Relaxed structures from a DFT study of As on Al's site in Al2O3 (R-3c)

They can include metastable forms and reference structures, such as a clean host or a free molecule. Learned potentials proposed many of the starting structures, and made any amorphous part.

A periodic cell (Al75AsO114, charge -1, atomic moments summing to 0.7 μB), relaxed in r2SCAN:
190
Lattice="7.1392 9.6176 4.3319 11.8987 -1.3739 -4.3319 -4.7595 10.9915 -4.3319" pbc="T T T"
O 8.026 7.86 -7.597
O 5.175 9.727 -7.597
O 8.217 11.263 -7.597
As 7.139 9.617 -7.351
Al 7.14 6.877 -6.21
Al 4.766 10.986 -6.21
Al 9.511 10.987 -6.21
O 8.794 4.22 -5.409
O 6.211 5.475 -5.414
O 10.982 5.495 -5.422
O 4.019 6.749 -5.412
O 8.807 6.736 -5.399
O 1.648 8.35 -5.422
O 11.183 8.349 -5.412
O 3.81 9.613 -5.399
O 1.638 10.882 -5.409
O 11.19 10.884 -5.414
O 4.016 12.492 -5.414
O 8.8 12.502 -5.399
O 10.985 13.748 -5.409
O 6.215 13.753 -5.412
O 8.787 15.006 -5.422
O 6.386 8.235 -5.301
O 8.712 9.655 -5.301
O 6.319 10.96 -5.301
Al 7.141 4.121 -4.573
Al 11.903 4.149 -4.575
Al 0.021 8.225 -4.575
Al 4.759 8.234 -4.554
Al 9.527 8.247 -4.554
Al 2.379 12.363 -4.573
Al 7.132 12.37 -4.554
Al 11.898 12.366 -4.573
Al 9.492 16.477 -4.575
Al 7.139 9.617 -4.254
Al 11.888 1.451 -4.121
Al 4.76 5.493 -4.089
Al 9.516 5.497 -4.092
Al -2.308 9.587 -4.121
Al 2.383 9.618 -4.092
Al 11.9 9.618 -4.089
Al 4.757 13.74 -4.089
Al 9.518 13.735 -4.092
Al 11.837 17.813 -4.121
O 10.249 1.256 -3.252
O 7.865 2.868 -3.251
O 12.632 2.904 -3.261
O 10.438 4.124 -3.252
O 3.106 5.383 -3.252
O 12.628 5.401 -3.255
O 0.743 6.971 -3.255
O -1.421 8.216 -3.26
O 12.823 8.242 -3.252
O 0.732 9.507 -3.252
O -1.657 11.104 -3.252
O 0.932 12.362 -3.251
O 12.62 13.62 -3.251
O 5.489 15.227 -3.252
O 10.247 15.22 -3.252
O 8.046 16.479 -3.255
O 12.825 16.491 -3.252
O 10.206 17.73 -3.26
O 7.987 0.051 -3.242
O 5.681 4.118 -3.25
O 7.864 5.388 -3.248
O 5.461 6.95 -3.203
O 10.254 6.974 -3.246
O 3.293 8.241 -3.246
O 8.073 8.247 -3.239
O 5.486 9.493 -3.239
O 10.288 9.498 -3.203
O 3.114 11.104 -3.248
O 7.859 11.111 -3.239
O 12.63 11.104 -3.25
O 5.668 12.404 -3.203
O 10.439 12.36 -3.248
O 3.106 13.629 -3.25
O 7.871 13.636 -3.246
O -1.569 13.665 -3.243
O 14.999 15.134 -3.243
Al 9.517 2.743 -2.404
Al 14.287 2.742 -2.411
Al 4.756 2.755 -2.408
Al -2.389 6.864 -2.411
Al 2.386 6.872 -2.407
Al 7.138 6.889 -2.418
Al 11.893 6.873 -2.407
Al -0.003 10.994 -2.404
Al 4.777 10.982 -2.418
Al 9.502 10.98 -2.418
Al 14.273 10.984 -2.407
Al 2.388 15.112 -2.408
Al 7.139 15.106 -2.407
Al 11.903 15.114 -2.404
Al 9.519 19.245 -2.411
Al 4.761 0.002 -1.933
Al 2.388 4.136 -1.941
Al 7.141 4.132 -1.928
Al 11.897 4.125 -1.93
Al 0.004 8.242 -1.93
Al 4.768 8.248 -1.928
Al 9.511 8.249 -1.928
Al 14.262 8.243 -1.941
Al 2.388 12.358 -1.928
Al 7.138 12.355 -1.928
Al 11.889 12.361 -1.928
Al 16.655 12.364 -1.932
Al 0.002 16.484 -1.933
Al 4.768 16.472 -1.941
Al 9.516 16.484 -1.93
O 4.045 1.494 -1.09
O 1.466 2.775 -1.124
O 6.222 2.753 -1.084
O -0.728 4.031 -1.09
O 4.039 4.022 -1.095
O 8.788 4.016 -1.085
O 1.655 5.615 -1.089
O 6.415 5.608 -1.077
O 11.169 5.606 -1.089
O 15.91 5.597 -1.09
O 3.835 6.874 -1.077
O 8.598 6.871 -1.078
O 13.347 6.869 -1.089
O 1.651 8.133 -1.089
O 6.411 8.132 -1.068
O 11.166 8.127 -1.077
O 15.901 8.125 -1.124
O 4.032 9.726 -1.078
O 8.79 9.729 -1.068
O 13.535 9.73 -1.095
O 1.463 10.989 -1.085
O 6.216 10.99 -1.068
O 10.973 10.994 -1.077
O 15.721 10.999 -1.09
O 4.03 12.248 -1.077
O 8.787 12.254 -1.078
O 13.542 12.255 -1.084
O 1.653 13.843 -1.084
O 6.416 13.85 -1.077
O 11.165 13.846 -1.085
O 3.843 15.099 -1.095
O 8.598 15.112 -1.089
O 1.651 16.359 -1.09
O 6.415 16.368 -1.089
O 4.05 17.951 -1.124
O 6.235 19.223 -1.09
Al 2.418 1.428 -0.242
Al 4.763 5.503 -0.246
Al 9.519 5.497 -0.248
Al 2.381 9.616 -0.249
Al 7.139 9.617 -0.231
Al 11.89 9.616 -0.246
Al 16.592 9.623 -0.242
Al 4.764 13.732 -0.246
Al 9.517 13.738 -0.248
Al 2.407 17.8 -0.242
Al 4.793 2.762 0.242
Al 2.382 6.87 0.236
Al 7.141 6.869 0.237
Al 11.897 6.87 0.236
Al 4.759 10.989 0.237
Al 9.518 10.992 0.237
Al 14.248 11.012 0.242
Al 2.376 15.076 0.242
Al 7.139 15.111 0.236
O 5.506 4.246 1.078
O 3.306 5.499 1.081
O 8.064 5.492 1.077
O 5.488 6.763 1.086
O 10.253 6.755 1.071
O 3.104 8.351 1.071
O 7.864 8.354 1.094
O 12.622 8.356 1.08
O 5.683 9.621 1.094
O 10.436 9.614 1.086
O 3.104 10.878 1.077
O 7.87 10.876 1.094
O 12.607 10.888 1.078
O 5.493 12.474 1.086
O 10.249 12.48 1.077
O 3.304 13.717 1.079
O 8.06 13.745 1.071
O 5.49 14.995 1.081
Al 4.751 8.25 1.912
Al 9.517 8.232 1.912
Al 7.149 12.369 1.912
Al 7.139 9.617 2.442
O 6.211 8.219 3.263
O 8.814 9.513 3.263
O 6.392 11.119 3.263

A periodic cell (Al75AsO114, charge +1, atomic moments summing to 0.9 μB), relaxed in r2SCAN:
190
Lattice="7.1392 9.6176 4.3319 11.8987 -1.3739 -4.3319 -4.7595 10.9915 -4.3319" pbc="T T T"
O 7.926 8.057 -7.587
O 5.395 9.716 -7.587
O 8.097 11.078 -7.587
As 7.139 9.617 -6.762
Al 7.145 6.803 -6.251
Al 4.699 11.019 -6.251
Al 9.574 11.03 -6.251
O 8.788 4.236 -5.416
O 6.213 5.479 -5.41
O 10.975 5.5 -5.419
O 4.032 6.758 -5.418
O 8.791 6.757 -5.413
O 6.425 8.316 -5.384
O 1.656 8.354 -5.419
O 11.169 8.356 -5.418
O 3.837 9.617 -5.413
O 8.623 9.649 -5.385
O 1.654 10.88 -5.416
O 6.37 10.886 -5.384
O 11.186 10.884 -5.409
O 4.019 12.488 -5.41
O 8.79 12.477 -5.414
O 6.216 13.738 -5.418
O 10.975 13.736 -5.416
O 8.787 14.998 -5.419
Al 7.14 4.112 -4.566
Al 11.901 4.136 -4.578
Al 0.012 8.234 -4.578
Al 4.731 8.238 -4.555
Al 9.538 8.221 -4.555
Al 2.371 12.369 -4.566
Al 7.149 12.393 -4.555
Al 11.906 12.371 -4.566
Al 9.505 16.481 -4.578
Al 11.876 1.419 -4.122
Al 4.757 5.49 -4.088
Al 9.517 5.488 -4.09
Al -2.329 9.614 -4.122
Al 2.375 9.622 -4.09
Al 11.905 9.618 -4.088
Al 4.756 13.744 -4.088
Al 9.526 13.741 -4.09
Al 11.871 17.818 -4.122
Al 7.139 9.617 -4.022
O 8.049 0.004 -3.251
O 12.625 2.869 -3.255
O 10.441 4.119 -3.253
O 12.626 5.386 -3.253
O 0.731 6.981 -3.253
O 5.488 6.981 -3.252
O -1.448 8.241 -3.255
O 0.727 9.507 -3.253
O 10.248 9.505 -3.252
O 5.683 12.365 -3.252
O -1.641 13.636 -3.251
O 10.25 15.225 -3.253
O 15.01 15.212 -3.251
O 8.06 16.485 -3.253
O 10.241 17.742 -3.255
O 10.244 1.25 -3.243
O 7.868 2.856 -3.25
O 5.682 4.121 -3.247
O 3.108 5.386 -3.25
O 7.867 5.383 -3.25
O 10.247 6.977 -3.249
O 3.299 8.246 -3.248
O 8.064 8.24 -3.243
O 12.82 8.242 -3.25
O 5.484 9.505 -3.243
O -1.659 11.112 -3.243
O 3.109 11.104 -3.25
O 7.87 11.107 -3.243
O 12.628 11.104 -3.247
O 0.92 12.367 -3.25
O 10.442 12.365 -3.25
O 3.108 13.627 -3.247
O 7.872 13.629 -3.248
O 12.63 13.629 -3.25
O 5.49 15.224 -3.25
O 12.833 16.489 -3.243
Al 4.759 2.751 -2.409
Al 9.517 2.755 -2.406
Al 14.276 2.759 -2.412
Al -2.368 6.866 -2.412
Al 2.378 6.87 -2.407
Al 7.137 6.862 -2.4
Al 11.899 6.868 -2.407
Al 0.007 10.989 -2.406
Al 4.755 10.996 -2.401
Al 9.526 10.992 -2.401
Al 14.276 10.989 -2.409
Al 2.383 15.112 -2.409
Al 7.14 15.114 -2.407
Al 11.894 15.107 -2.406
Al 9.51 19.226 -2.412
Al 4.767 0 -1.933
Al 2.381 4.126 -1.931
Al 7.139 4.121 -1.923
Al 11.895 4.125 -1.928
Al 0.005 8.244 -1.928
Al 4.758 8.242 -1.915
Al 9.521 8.243 -1.916
Al 14.274 8.242 -1.931
Al 2.38 12.366 -1.923
Al 7.139 12.367 -1.915
Al 11.899 12.365 -1.923
Al 16.654 12.371 -1.933
Al -0.003 16.481 -1.933
Al 4.763 16.483 -1.931
Al 9.517 16.482 -1.928
O 4.04 1.484 -1.087
O 6.217 2.749 -1.082
O 1.455 2.752 -1.09
O -0.733 4.017 -1.087
O 4.029 4.011 -1.084
O 8.791 4.011 -1.084
O 1.651 5.609 -1.087
O 6.409 5.607 -1.083
O 11.167 5.607 -1.085
O 15.925 5.6 -1.087
O 3.837 6.869 -1.084
O 8.596 6.87 -1.082
O 13.355 6.868 -1.087
O 1.652 8.134 -1.085
O 6.411 8.134 -1.083
O 11.17 8.132 -1.084
O 15.927 8.127 -1.09
O 4.032 9.729 -1.082
O 8.788 9.728 -1.083
O 13.55 9.727 -1.084
O 1.459 10.99 -1.084
O 6.219 10.989 -1.083
O 10.977 10.99 -1.083
O 15.732 10.999 -1.087
O 4.031 12.255 -1.083
O 8.789 12.252 -1.082
O 13.549 12.252 -1.082
O 1.653 13.85 -1.082
O 6.41 13.851 -1.084
O 11.168 13.85 -1.084
O 3.839 15.113 -1.084
O 8.599 15.111 -1.085
O 1.646 16.368 -1.087
O 6.412 16.375 -1.087
O 4.036 17.972 -1.09
O 6.226 19.234 -1.087
Al 2.403 1.387 -0.267
Al 16.636 9.63 -0.267
Al 2.38 17.835 -0.267
Al 4.758 5.496 -0.244
Al 9.518 5.496 -0.243
Al 2.381 9.618 -0.243
Al 7.139 9.617 -0.238
Al 11.899 9.616 -0.244
Al 4.76 13.74 -0.244
Al 9.519 13.738 -0.243
Al 4.769 2.756 0.238
Al 2.378 6.871 0.237
Al 7.14 6.868 0.241
Al 11.898 6.867 0.237
Al 4.758 10.991 0.241
Al 9.52 10.992 0.241
Al 14.266 10.995 0.238
Al 2.383 15.101 0.238
Al 7.142 15.113 0.237
O 5.491 4.236 1.082
O 3.301 5.498 1.079
O 8.061 5.496 1.083
O 5.49 6.759 1.085
O 10.249 6.757 1.079
O 3.107 8.354 1.078
O 7.867 8.354 1.087
O 12.626 8.352 1.079
O 5.682 9.618 1.087
O 10.439 9.618 1.085
O 3.109 10.879 1.083
O 7.869 10.879 1.087
O 12.623 10.881 1.082
O 5.488 12.474 1.085
O 10.247 12.476 1.083
O 3.303 13.735 1.082
O 8.061 13.741 1.079
O 5.491 15.001 1.079
Al 4.756 8.244 1.912
Al 9.52 8.24 1.913
Al 7.142 12.367 1.913
Al 7.139 9.617 2.404
O 6.222 8.244 3.265
O 8.787 9.509 3.265
O 6.409 11.098 3.265

A periodic cell (Al31AsO48, charge +2), relaxed in HSE06:
80
Lattice="-4.7595 -8.2436 0 -9.5189 0 0 -4.7595 -2.7479 -8.6638" pbc="T T T"
Al -14.276 -8.245 -8.427
Al -9.549 -8.218 -8.448
Al -7.142 -4.163 -8.447
Al -11.86 -4.107 -8.446
O -13.333 -9.635 -7.593
O -15.951 -8.367 -7.592
O -11.179 -8.373 -7.58
O -8.798 -6.766 -7.587
O -13.545 -6.732 -7.593
O -10.976 -5.484 -7.588
O -6.193 -5.498 -7.581
O -8.775 -4.239 -7.587
O -11.176 -2.617 -7.581
O -8.664 -9.661 -7.531
O -13.553 -4.151 -7.53
O -6.331 -2.673 -7.528
Al -11.881 -6.858 -6.746
Al -7.155 -6.863 -6.746
Al -9.514 -2.769 -6.745
As -4.751 -2.748 -6.677
Al -16.592 -9.583 -6.255
Al -11.964 -9.58 -6.255
Al -14.276 -5.573 -6.254
Al -9.518 -5.498 -6.259
O -10.245 -9.777 -5.445
O -14.987 -9.732 -5.417
O -12.635 -8.118 -5.416
O -7.866 -8.142 -5.425
O -15.208 -6.887 -5.417
O -10.44 -6.878 -5.423
O -12.632 -5.606 -5.424
O -7.861 -5.609 -5.423
O -10.249 -4.01 -5.422
O -5.452 -3.988 -5.448
O -12.855 -2.73 -5.441
O -8.051 -2.746 -5.425
Al -14.276 -8.245 -4.555
Al -9.493 -8.211 -4.563
Al -11.877 -4.161 -4.563
Al -7.178 -4.122 -4.562
Al -11.898 -6.881 -4.091
Al -7.127 -6.867 -4.091
Al -9.525 -2.742 -4.091
Al -4.756 -2.748 -3.961
O -10.959 -8.259 -3.275
O -6.402 -5.364 -3.275
O -11.187 -2.866 -3.274
O -6.211 -8.242 -3.246
O -13.547 -6.986 -3.246
O -8.776 -6.985 -3.249
O -11.175 -5.393 -3.248
O -8.598 -4.111 -3.25
O -3.833 -4.135 -3.248
O -6.419 -2.856 -3.248
O -8.792 -1.26 -3.246
O -4.019 -1.254 -3.247
Al -9.516 -5.497 -2.424
Al -4.766 -5.512 -2.415
Al -7.145 -1.359 -2.416
Al -2.359 -1.376 -2.415
Al -14.276 -8.245 -1.923
Al -9.5 -8.247 -1.918
Al -11.906 -4.137 -1.917
Al -7.145 -4.108 -1.918
O -12.622 -8.351 -1.076
O -7.843 -8.362 -1.062
O -10.225 -6.762 -1.091
O -5.494 -6.762 -1.075
O -12.833 -5.516 -1.061
O -8.068 -5.479 -1.09
O -10.256 -4.254 -1.091
O -5.491 -4.234 -1.091
O -7.874 -2.617 -1.062
O -3.106 -2.643 -1.09
O -10.433 -1.381 -1.075
O -5.677 -1.373 -1.09
Al -11.859 -6.877 -0.286
Al -7.151 -6.837 -0.285
Al -9.539 -2.78 -0.287
Al -4.757 -2.75 -0.243

A periodic cell (Al31AsO48, charge +1, net moment 1 μB), relaxed in HSE06:
80
Lattice="-4.7595 -8.2436 0 -9.5189 0 0 -4.7595 -2.7479 -8.6638" pbc="T T T"
Al -9.534 -8.207 -8.45
Al -7.161 -4.158 -8.45
Al -11.854 -4.127 -8.45
Al -14.275 -8.245 -8.424
O -13.364 -9.618 -7.581
O -8.566 -9.549 -7.584
O -11.167 -8.371 -7.576
O -15.921 -8.348 -7.581
O -13.543 -6.767 -7.582
O -8.788 -6.751 -7.59
O -10.968 -5.501 -7.589
O -6.202 -5.49 -7.577
O -13.501 -4.292 -7.584
O -8.793 -4.238 -7.59
O -11.181 -2.629 -7.577
O -6.483 -2.647 -7.585
As -4.757 -2.75 -6.757
Al -11.885 -6.868 -6.743
Al -7.145 -6.863 -6.743
Al -9.52 -2.761 -6.743
Al -9.517 -5.497 -6.26
Al -16.602 -9.581 -6.25
Al -11.955 -9.591 -6.25
Al -14.271 -5.562 -6.25
O -14.988 -9.731 -5.409
O -10.279 -9.732 -5.395
O -12.635 -8.121 -5.41
O -7.867 -8.133 -5.415
O -15.205 -6.886 -5.41
O -10.439 -6.872 -5.42
O -12.623 -5.61 -5.415
O -7.864 -5.61 -5.42
O -10.247 -4.011 -5.421
O -5.47 -4.043 -5.396
O -8.06 -2.751 -5.415
O -12.801 -2.719 -5.396
Al -14.276 -8.245 -4.557
Al -9.509 -8.221 -4.564
Al -11.88 -4.142 -4.564
Al -7.161 -4.128 -4.564
Al -11.897 -6.874 -4.089
Al -7.133 -6.87 -4.089
Al -9.518 -2.747 -4.089
Al -4.757 -2.749 -4.029
O -10.973 -8.246 -3.25
O -8.786 -6.981 -3.253
O -11.168 -5.386 -3.253
O -6.408 -5.382 -3.251
O -8.596 -4.122 -3.252
O -11.168 -2.861 -3.251
O -6.213 -8.244 -3.245
O -13.547 -6.984 -3.245
O -3.829 -4.124 -3.249
O -6.411 -2.864 -3.249
O -8.79 -1.261 -3.245
O -4.031 -1.257 -3.249
Al -9.517 -5.498 -2.416
Al -4.756 -5.503 -2.417
Al -7.142 -1.374 -2.416
Al -2.373 -1.372 -2.417
Al -14.276 -8.245 -1.922
Al -9.514 -8.244 -1.926
Al -11.896 -4.126 -1.926
Al -7.139 -4.121 -1.926
O -12.628 -8.356 -1.067
O -7.865 -8.361 -1.09
O -10.239 -6.759 -1.087
O -5.487 -6.764 -1.068
O -12.821 -5.496 -1.09
O -8.064 -5.491 -1.087
O -10.247 -4.243 -1.087
O -5.487 -4.234 -1.089
O -7.864 -2.637 -1.09
O -3.107 -2.64 -1.089
O -10.436 -1.374 -1.068
O -5.678 -1.375 -1.089
Al -11.878 -6.86 -0.266
Al -7.156 -6.86 -0.266
Al -9.517 -2.771 -0.266
Al -4.758 -2.749 -0.244

A periodic cell (Al31AsO48), relaxed in HSE06:
80
Lattice="-4.7595 -8.2436 0 -9.5189 0 0 -4.7595 -2.7479 -8.6638" pbc="T T T"
Al -14.273 -8.252 -8.415
Al -9.52 -8.206 -8.441
Al -7.171 -4.157 -8.443
Al -11.853 -4.146 -8.442
O -13.393 -9.608 -7.568
O -8.49 -9.451 -7.608
O -11.16 -8.376 -7.571
O -15.887 -8.334 -7.568
O -13.54 -6.81 -7.569
O -8.778 -6.741 -7.585
O -10.958 -5.522 -7.585
O -6.204 -5.492 -7.571
O -13.449 -4.419 -7.608
O -8.809 -4.244 -7.586
O -11.182 -2.64 -7.57
O -6.607 -2.639 -7.609
As -4.756 -2.754 -6.838
Al -11.889 -6.883 -6.737
Al -7.133 -6.871 -6.738
Al -9.523 -2.758 -6.736
Al -9.515 -5.503 -6.255
Al -16.62 -9.591 -6.242
Al -11.943 -9.611 -6.242
Al -14.262 -5.551 -6.243
O -14.99 -9.735 -5.397
O -12.632 -8.131 -5.397
O -7.863 -8.128 -5.4
O -15.201 -6.889 -5.398
O -10.437 -6.876 -5.412
O -12.613 -5.622 -5.401
O -7.864 -5.616 -5.412
O -10.243 -4.02 -5.412
O -8.068 -2.761 -5.401
O -10.313 -9.704 -5.343
O -5.48 -4.095 -5.343
O -12.751 -2.712 -5.339
Al -14.275 -8.25 -4.556
Al -9.517 -8.237 -4.559
Al -11.881 -4.135 -4.558
Al -7.147 -4.138 -4.558
Al -11.896 -6.876 -4.083
Al -7.135 -6.879 -4.083
Al -9.513 -2.755 -4.082
Al -4.754 -2.756 -4.086
O -6.21 -8.252 -3.237
O -10.984 -8.238 -3.222
O -13.547 -6.991 -3.237
O -8.791 -6.985 -3.249
O -11.159 -5.388 -3.25
O -6.413 -5.406 -3.223
O -8.593 -4.136 -3.249
O -3.823 -4.123 -3.243
O -11.148 -2.864 -3.221
O -6.405 -2.878 -3.244
O -8.787 -1.265 -3.237
O -4.039 -1.263 -3.244
Al -9.514 -5.504 -2.405
Al -4.745 -5.501 -2.412
Al -7.138 -1.392 -2.412
Al -2.384 -1.374 -2.412
Al -14.275 -8.251 -1.91
Al -9.525 -8.249 -1.928
Al -11.888 -4.121 -1.928
Al -7.131 -4.139 -1.929
O -12.631 -8.363 -1.051
O -7.881 -8.366 -1.111
O -10.244 -6.763 -1.082
O -5.481 -6.773 -1.052
O -12.81 -5.487 -1.112
O -8.061 -5.505 -1.083
O -10.24 -4.246 -1.083
O -5.481 -4.242 -1.081
O -7.853 -2.659 -1.111
O -3.107 -2.642 -1.082
O -10.434 -1.376 -1.052
O -5.679 -1.384 -1.082
Al -9.496 -2.782 -0.251
Al -7.167 -6.88 -0.25
Al -11.883 -6.847 -0.248
Al -4.756 -2.755 -0.238

A periodic cell (Al31AsO48, charge -1, net moment 1 μB), relaxed in HSE06:
80
Lattice="-4.7595 -8.2436 0 -9.5189 0 0 -4.7595 -2.7479 -8.6638" pbc="T T T"
Al -9.533 -8.183 -8.453
Al -11.842 -4.157 -8.453
Al -7.201 -4.17 -8.453
Al -14.284 -8.251 -8.411
O -13.417 -9.596 -7.568
O -8.459 -9.364 -7.591
O -11.168 -8.379 -7.576
O -15.883 -8.325 -7.568
O -13.551 -6.828 -7.568
O -8.778 -6.732 -7.591
O -10.962 -5.536 -7.591
O -6.21 -5.488 -7.577
O -13.402 -4.496 -7.591
O -8.834 -4.242 -7.59
O -11.195 -2.64 -7.577
O -6.713 -2.65 -7.591
As -4.764 -2.755 -7.353
Al -11.909 -6.891 -6.731
Al -7.129 -6.874 -6.732
Al -9.533 -2.743 -6.732
Al -9.524 -5.504 -6.259
Al -16.671 -9.623 -6.208
Al -11.904 -9.633 -6.209
Al -14.278 -5.499 -6.209
O -15.003 -9.733 -5.396
O -12.641 -8.136 -5.396
O -7.866 -8.118 -5.392
O -15.207 -6.888 -5.395
O -10.445 -6.871 -5.412
O -12.616 -5.634 -5.391
O -7.88 -5.618 -5.413
O -10.248 -4.024 -5.414
O -8.091 -2.762 -5.391
O -10.344 -9.66 -5.308
O -5.516 -4.137 -5.307
O -12.713 -2.717 -5.305
Al -14.283 -8.252 -4.555
Al -9.533 -8.248 -4.565
Al -11.895 -4.123 -4.565
Al -7.143 -4.14 -4.564
Al -4.765 -2.756 -4.266
Al -11.907 -6.872 -4.083
Al -7.148 -6.881 -4.083
Al -9.52 -2.756 -4.083
O -11.164 -5.387 -3.251
O -8.605 -4.141 -3.251
O -3.827 -4.119 -3.254
O -6.414 -2.884 -3.254
O -4.053 -1.261 -3.254
O -6.217 -8.253 -3.233
O -11 -8.217 -3.201
O -13.56 -6.991 -3.232
O -8.805 -6.98 -3.25
O -6.436 -5.423 -3.201
O -11.137 -2.868 -3.199
O -8.796 -1.263 -3.233
Al -9.524 -5.503 -2.402
Al -4.752 -5.485 -2.433
Al -7.135 -1.402 -2.433
Al -2.407 -1.379 -2.433
Al -14.284 -8.252 -1.884
Al -9.535 -8.256 -1.945
Al -11.902 -4.119 -1.945
Al -7.136 -4.138 -1.945
O -12.619 -8.36 -1.056
O -7.895 -8.368 -1.121
O -10.246 -6.763 -1.084
O -5.504 -6.758 -1.058
O -12.819 -5.483 -1.122
O -8.074 -5.5 -1.083
O -10.253 -4.25 -1.084
O -5.488 -4.234 -1.087
O -7.859 -2.662 -1.123
O -3.124 -2.644 -1.087
O -10.45 -1.396 -1.057
O -5.683 -1.391 -1.086
Al -7.2 -6.878 -0.24
Al -11.875 -6.829 -0.241
Al -9.497 -2.804 -0.241
Al -4.764 -2.756 -0.242

A periodic cell (Al31AsO48, charge -2), relaxed in HSE06:
80
Lattice="-4.7595 -8.2436 0 -9.5189 0 0 -4.7595 -2.7479 -8.6638" pbc="T T T"
Al -9.531 -8.171 -8.46
Al -11.833 -4.163 -8.46
Al -7.211 -4.175 -8.459
Al -14.284 -8.251 -8.409
O -13.427 -9.59 -7.567
O -8.437 -9.333 -7.616
O -11.166 -8.378 -7.572
O -15.871 -8.319 -7.568
O -13.55 -6.841 -7.568
O -8.774 -6.726 -7.588
O -10.96 -5.541 -7.588
O -6.214 -5.488 -7.574
O -13.391 -4.527 -7.618
O -8.84 -4.24 -7.586
O -11.194 -2.642 -7.573
O -6.746 -2.648 -7.613
As -4.763 -2.754 -7.541
Al -11.918 -6.896 -6.721
Al -7.121 -6.881 -6.721
Al -9.534 -2.732 -6.721
Al -9.525 -5.505 -6.259
Al -11.872 -9.651 -6.208
Al -16.703 -9.644 -6.209
Al -14.28 -5.463 -6.211
O -15.01 -9.731 -5.387
O -12.641 -8.142 -5.387
O -7.869 -8.117 -5.394
O -15.202 -6.884 -5.386
O -10.445 -6.869 -5.412
O -12.615 -5.631 -5.394
O -7.883 -5.619 -5.413
O -10.244 -4.026 -5.414
O -8.091 -2.765 -5.392
O -10.357 -9.64 -5.269
O -5.527 -4.157 -5.272
O -12.691 -2.716 -5.267
Al -9.534 -8.244 -4.556
Al -11.891 -4.127 -4.558
Al -7.146 -4.143 -4.557
Al -14.283 -8.251 -4.487
Al -4.766 -2.756 -4.321
Al -11.916 -6.875 -4.078
Al -7.141 -6.888 -4.078
Al -9.518 -2.746 -4.077
O -3.829 -4.123 -3.256
O -6.417 -2.881 -3.253
O -4.048 -1.26 -3.253
O -10.984 -8.205 -3.204
O -6.224 -8.247 -3.22
O -13.55 -6.988 -3.219
O -8.8 -6.972 -3.248
O -11.159 -5.394 -3.25
O -6.454 -5.414 -3.204
O -8.614 -4.141 -3.25
O -11.137 -2.886 -3.202
O -8.797 -1.272 -3.22
Al -4.76 -5.489 -2.453
Al -7.134 -1.392 -2.452
Al -2.399 -1.384 -2.451
Al -9.524 -5.503 -2.398
Al -9.529 -8.264 -1.951
Al -11.912 -4.119 -1.95
Al -7.131 -4.129 -1.951
Al -14.285 -8.252 -1.633
O -12.514 -8.359 -1.108
O -7.895 -8.368 -1.129
O -10.234 -6.766 -1.083
O -5.559 -6.665 -1.112
O -12.82 -5.483 -1.131
O -8.078 -5.489 -1.081
O -10.26 -4.26 -1.083
O -5.489 -4.214 -1.085
O -7.858 -2.662 -1.132
O -3.14 -2.655 -1.085
O -10.501 -1.49 -1.109
O -5.665 -1.399 -1.085
Al -7.216 -6.872 -0.238
Al -11.861 -6.816 -0.239
Al -9.493 -2.824 -0.24
Al -4.764 -2.755 -0.24

A periodic cell (Al31AsO48, charge -3, net moment 1 μB), relaxed in HSE06:
80
Lattice="-4.7595 -8.2436 0 -9.5189 0 0 -4.7595 -2.7479 -8.6638" pbc="T T T"
Al -9.552 -8.142 -8.451
Al -14.277 -8.273 -8.415
Al -7.176 -4.15 -8.413
Al -11.885 -4.102 -8.421
O -13.429 -9.576 -7.565
O -8.43 -9.2 -7.603
O -11.164 -8.352 -7.569
O -15.854 -8.303 -7.572
O -13.545 -6.905 -7.565
O -8.787 -6.69 -7.582
O -10.973 -5.508 -7.579
O -6.234 -5.518 -7.561
O -13.43 -4.674 -7.6
O -8.835 -4.23 -7.572
As -4.478 -2.781 -7.576
O -11.12 -2.6 -7.573
O -6.783 -2.631 -7.605
Al -11.927 -6.89 -6.722
Al -7.134 -6.893 -6.72
Al -9.492 -2.711 -6.71
Al -9.522 -5.487 -6.258
Al -16.701 -9.655 -6.217
Al -11.815 -9.669 -6.231
Al -14.3 -5.476 -6.195
O -14.995 -9.723 -5.374
O -12.616 -8.152 -5.379
O -7.856 -8.112 -5.386
O -15.197 -6.886 -5.374
O -10.431 -6.858 -5.415
O -12.61 -5.629 -5.388
O -7.876 -5.612 -5.402
O -10.233 -4.018 -5.397
O -8.071 -2.758 -5.379
O -10.31 -9.65 -5.282
O -5.512 -4.144 -5.267
O -12.642 -2.694 -5.194
Al -9.52 -8.24 -4.557
Al -7.132 -4.136 -4.551
Al -14.266 -8.252 -4.457
Al -11.873 -4.133 -4.538
Al -4.741 -2.751 -4.31
Al -11.901 -6.879 -4.088
Al -7.124 -6.886 -4.072
Al -9.508 -2.735 -4.07
O -11.147 -5.393 -3.252
O -10.944 -8.207 -3.237
O -6.223 -8.245 -3.222
O -13.534 -6.964 -3.246
O -8.784 -6.963 -3.25
O -6.437 -5.405 -3.199
O -8.599 -4.135 -3.242
O -3.821 -4.12 -3.243
O -11.113 -2.882 -3.171
O -6.402 -2.872 -3.248
O -8.777 -1.277 -3.221
O -4.034 -1.253 -3.239
Al -7.114 -1.377 -2.453
Al -9.511 -5.502 -2.399
Al -4.745 -5.5 -2.445
Al -2.381 -1.368 -2.427
Al -9.52 -8.259 -1.947
Al -11.91 -4.1 -1.941
Al -7.125 -4.116 -1.94
Al -14.236 -8.257 -1.498
O -12.429 -8.305 -1.218
O -7.889 -8.358 -1.133
O -10.225 -6.753 -1.091
O -5.543 -6.664 -1.096
O -12.812 -5.465 -1.141
O -8.062 -5.491 -1.087
O -10.256 -4.268 -1.088
O -5.488 -4.195 -1.076
O -7.864 -2.644 -1.129
O -3.134 -2.642 -1.069
O -10.492 -1.486 -1.084
O -5.661 -1.385 -1.079
Al -7.205 -6.883 -0.211
Al -11.864 -6.796 -0.229
Al -9.505 -2.858 -0.229
Al -4.768 -2.721 -0.227
